Triclinic CoNi2Al8 from first principles

This crystal was built from CoNi2Sn8 (P-1) by replacing Sn by Al.

Method
r2SCAN: meta-GGA DFT, gave the structure
HSE06: hybrid DFT, relaxed for itself
PBEsol: plane-wave DFT, relaxed for itself

Computing times, on virtual CPUs of a shared Intel Xeon server
Method | k-points | One run
r2SCAN | 6×5×4 | 2.1 min on 1 CPU
PBEsol | 6×5×4 | 45 s on 1 CPU
r2SCAN (second run) | 6×5×4 | 80 s on 1 CPU
HSE06 | 6×5×4 | 3.2 min on 2 CPUs
One run is the wall time to compute the 11-atom cell from scratch, at fixed geometry with those k-points, plus any analysis of its bands, orbitals and charges, which differs between methods.

An atom moved by 1.2 Å as the cell relaxed, so its bonds may not be those that it was built with. The cell's proportions changed by 33% as it relaxed. To within 0.02 Å, the relaxed crystal has the higher symmetry C2/m. In a test of crystals so near a higher symmetry, about one in twenty had stopped over 1 meV per atom short of its minimum. The properties listed below are for a state with no moment on Co or Ni. HSE06 tends to make a metal's bands too wide and its moments too large, so a GGA is often nearer to measurement. The density of states is a broadened average over interpolated bands, and can be 20% or more from the value at the Fermi level itself.

Structure
The crystal is triclinic (P-1). Its primitive cell in fractional coordinates:
a, b, c = 3.964, 6.239, 7.247 Å; α, β, γ = 75.05°, 89.97°, 71.44°
Co 0 0 0
Ni 0.3895 0.2216 0.4237
Ni 0.6105 0.7784 0.5763
Al 0.4237 0.1524 0.1002
Al 0.5763 0.8476 0.8998
Al 0.2326 0.5349 0.6077
Al 0.7674 0.4651 0.3923
Al 0.9764 0.0464 0.6637
Al 0.0236 0.9536 0.3363
Al 0.2038 0.5919 0.127
Al 0.7962 0.4081 0.873

Properties
Property | Method and value
Formation energy (eV/atom) | r2SCAN gives −0.285, HSE06 gives −0.286, PBEsol gives −0.310
Volume per atom (Å³) | r2SCAN gives 14.86, HSE06 gives 14.83, PBEsol gives 14.75
Bulk modulus (GPa) | r2SCAN gives 100, PBEsol gives 106
Density of states within 0.4 eV of E_F (states/eV per atom) | r2SCAN gives 0.35, HSE06 gives 0.26, PBEsol gives 0.37

It has no band gap in r2SCAN. It has none in HSE06 either.

Stability
At 0 K, PBEsol finds no imaginary vibration at the zone centre, though the machine-learned potential MACE-MPA-0 finds it unstable, with imaginary vibration in a supercell of 44 atoms (down to 44i cm⁻¹).